Computed properties of WMo2Mn (F-43m)

WMo2Mn was built from WMo2Cr (F-43m) by replacing Cr by Mn.

r2SCAN: meta-GGA DFT (our DFT code), gave the structure
HSE06: hybrid DFT (our DFT code), relaxed for itself
PBEsol: plane-wave DFT (our DFT code), relaxed for itself

Computing times, on virtual CPUs of a shared AMD EPYC server
Method | k-points | One run
r2SCAN (our DFT code) | 12×12×12 | 29 s on 1 CPU
r2SCAN (VASP) | 12×12×12 | not given
PBEsol (our DFT code) | 12×12×12 | 22 s on 1 CPU
r2SCAN+SOC (VASP) | 12×12×12 | not given
MS2 (VASP) | 12×12×12 | not given
HSE06 (our DFT code) | 11×11×11 | 31 s on 8 CPUs
RPA@PBEsol (VASP) | n/a | not given
One run is the wall time to compute the 4-atom cell from scratch, at fixed geometry with those k-points, plus any analysis of its bands, orbitals and charges, which differs between methods. The RPA's time for a cell covers about twenty starts of its program, on the primitive cell and several k-meshes, which count as one run.

The properties listed below are for a state with no moment on Mn. The formation energy's elemental references include antiferromagnetic fcc Mn. HSE06 tends to make a metal's bands too wide and its moments too large, so a GGA is often nearer to measurement. The density of states is a broadened average over interpolated bands, and can be 20% or more from the value at the Fermi level itself.

The crystal is cubic (F-43m). Its primitive cell in extended XYZ format, in Å:
4
Lattice="-2.1704 2.1704 3.0694 2.1704 2.1704 3.0694 0 4.3408 0" pbc="T T T"
Mn 0 2.17 1.535
Mo 0 4.341 3.069
Mo 0 6.511 4.604
W 0 0 0

Property | Method and value
Formation energy (eV/atom) | r2SCAN gives 0.218, HSE06 gives 0.577, PBEsol gives 0.100
Volume per atom (Å³) | r2SCAN gives 14.46, HSE06 gives 14.33, PBEsol gives 14.22
Bulk modulus (GPa) | HSE06 gives 288, PBEsol gives 290
Density of states at E_F (states/eV per atom) | r2SCAN gives 0.87, HSE06 gives 0.55, PBEsol gives 0.96
Shear modulus (GPa) | HSE06 gives 142, PBEsol gives 123
Debye temperature from elasticity (K) | HSE06 gives 461, PBEsol gives 430

It has no band gap in r2SCAN, and the states at the Fermi level are mainly Mn d and Mo d. It has none in HSE06 either.

At 0 K, r2SCAN finds no imaginary vibration at the zone centre. In r2SCAN it is unstable against its elements. The RPA's numerical error is about 5 meV per atom in a crystal with a clear gap and 15 in one without (40 in a magnetic metal), or at times three times that, so it doesn't resolve smaller differences. Its formation energies count from magnetic elements whose own energies can be 0.1 to 0.2 eV per atom off. In RPA@PBEsol (VASP), at the r2SCAN geometry and so with some strain energy, this crystal's formation energy from the elements is 0.110 eV/atom.